Relaxed structures: Ga3AlO6

Biaxial strain was applied to Ga3AlO6 in the (0001) plane. Positive strain is tensile. The atoms and the rest of the lattice relaxed, so that the only stress is the imposed one.

Ga3AlO6 (R3), -0.8% biaxial strain in the (0001) plane, relaxed in r2SCAN:
{"group": "R3", "cell": {"a": 4.891, "c": 13.394}, "sites": [["Al", "3a", 0, 0, 0.85], ["Ga", "3a", 0, 0, 0.1458], ["Ga", "3a", 0, 0, 0.3547], ["Ga", "3a", 0, 0, 0.642], ["O", "9b", 0.0302, 0.6805, 0.9165], ["O", "9b", 0.0362, 0.3655, 0.4193]]}

Ga3AlO6 (R3), -0.8% biaxial strain in the (0001) plane, relaxed in PBEsol:
{"group": "R3", "cell": {"a": 4.904, "c": 13.411}, "sites": [["Al", "3a", 0, 0, 0.15], ["Ga", "3a", 0, 0, 0.3584], ["Ga", "3a", 0, 0, 0.6451], ["Ga", "3a", 0, 0, 0.8545], ["O", "9b", 0.0042, 0.3005, 0.2473], ["O", "9b", 0.0142, 0.6976, 0.75]]}

Ga3AlO6 (R3), -0.8% biaxial strain in the (0001) plane, relaxed in r2SCAN+D4:
{"group": "R3", "cell": {"a": 4.879, "c": 13.355}, "sites": [["Al", "3a", 0, 0, 0.85], ["Ga", "3a", 0, 0, 0.1458], ["Ga", "3a", 0, 0, 0.3547], ["Ga", "3a", 0, 0, 0.642], ["O", "9b", 0.0302, 0.6807, 0.9165], ["O", "9b", 0.0362, 0.3655, 0.4193]]}

Ga3AlO6 (R3), +0.8% biaxial strain in the (0001) plane, relaxed in r2SCAN:
{"group": "R3", "cell": {"a": 4.97, "c": 13.252}, "sites": [["Al", "3a", 0, 0, 0.8508], ["Ga", "3a", 0, 0, 0.1448], ["Ga", "3a", 0, 0, 0.3558], ["Ga", "3a", 0, 0, 0.6409], ["O", "9b", 0.0304, 0.68, 0.9166], ["O", "9b", 0.0367, 0.3662, 0.4193]]}

Ga3AlO6 (R3), +0.8% biaxial strain in the (0001) plane, relaxed in PBEsol:
{"group": "R3", "cell": {"a": 4.983, "c": 13.263}, "sites": [["Al", "3a", 0, 0, 0.8509], ["Ga", "3a", 0, 0, 0.1445], ["Ga", "3a", 0, 0, 0.3559], ["Ga", "3a", 0, 0, 0.6405], ["O", "9b", 0.0312, 0.6802, 0.9167], ["O", "9b", 0.0375, 0.3668, 0.4194]]}

Ga3AlO6 (R3), +0.8% biaxial strain in the (0001) plane, relaxed in r2SCAN+D4:
{"group": "R3", "cell": {"a": 4.958, "c": 13.212}, "sites": [["Al", "3a", 0, 0, 0.8508], ["Ga", "3a", 0, 0, 0.1447], ["Ga", "3a", 0, 0, 0.3558], ["Ga", "3a", 0, 0, 0.6408], ["O", "9b", 0.0305, 0.6801, 0.9166], ["O", "9b", 0.0367, 0.3661, 0.4193]]}

Ga3AlO6 (R3), +1.6% biaxial strain in the (0001) plane, relaxed in r2SCAN:
{"group": "R3", "cell": {"a": 5.009, "c": 13.184}, "sites": [["Al", "3a", 0, 0, 0.1488], ["Ga", "3a", 0, 0, 0.3596], ["Ga", "3a", 0, 0, 0.6437], ["Ga", "3a", 0, 0, 0.8557], ["O", "9b", 0.0038, 0.3002, 0.2473], ["O", "9b", 0.013, 0.6972, 0.75]]}

Ga3AlO6 (R3), +1.6% biaxial strain in the (0001) plane, relaxed in PBEsol:
{"group": "R3", "cell": {"a": 5.023, "c": 13.192}, "sites": [["Al", "3a", 0, 0, 0.8512], ["Ga", "3a", 0, 0, 0.144], ["Ga", "3a", 0, 0, 0.3564], ["Ga", "3a", 0, 0, 0.64], ["O", "9b", 0.0312, 0.6799, 0.9167], ["O", "9b", 0.0377, 0.3671, 0.4194]]}

Ga3AlO6 (R3), +1.6% biaxial strain in the (0001) plane, relaxed in r2SCAN+D4:
{"group": "R3", "cell": {"a": 4.997, "c": 13.143}, "sites": [["Al", "3a", 0, 0, 0.1488], ["Ga", "3a", 0, 0, 0.3597], ["Ga", "3a", 0, 0, 0.6437], ["Ga", "3a", 0, 0, 0.8558], ["O", "9b", 0.0039, 0.3003, 0.2473], ["O", "9b", 0.0131, 0.6972, 0.75]]}

Ga3AlO6 (R3), +1.6% biaxial strain in the (0001) plane, other dimensions held, relaxed in r2SCAN:
{"group": "R3", "cell": {"a": 5.009, "c": 13.329}, "sites": [["Al", "3a", 0, 0, 0.1492], ["Ga", "3a", 0, 0, 0.3592], ["Ga", "3a", 0, 0, 0.644], ["Ga", "3a", 0, 0, 0.8552], ["O", "9b", 0.0037, 0.3004, 0.2474], ["O", "9b", 0.0128, 0.697, 0.7501]]}

Ga3AlO6 (R3), +1.6% biaxial strain in the (0001) plane, other dimensions held, relaxed in PBEsol:
{"group": "R3", "cell": {"a": 5.023, "c": 13.337}, "sites": [["Al", "3a", 0, 0, 0.8509], ["Ga", "3a", 0, 0, 0.1445], ["Ga", "3a", 0, 0, 0.3561], ["Ga", "3a", 0, 0, 0.6404], ["O", "9b", 0.0311, 0.6797, 0.9166], ["O", "9b", 0.0375, 0.367, 0.4194]]}

Ga3AlO6 (R3), +1.6% biaxial strain in the (0001) plane, other dimensions held, relaxed in r2SCAN+D4:
{"group": "R3", "cell": {"a": 4.997, "c": 13.282}, "sites": [["Al", "3a", 0, 0, 0.1491], ["Ga", "3a", 0, 0, 0.3593], ["Ga", "3a", 0, 0, 0.644], ["Ga", "3a", 0, 0, 0.8553], ["O", "9b", 0.0038, 0.3004, 0.2473], ["O", "9b", 0.013, 0.6971, 0.7501]]}
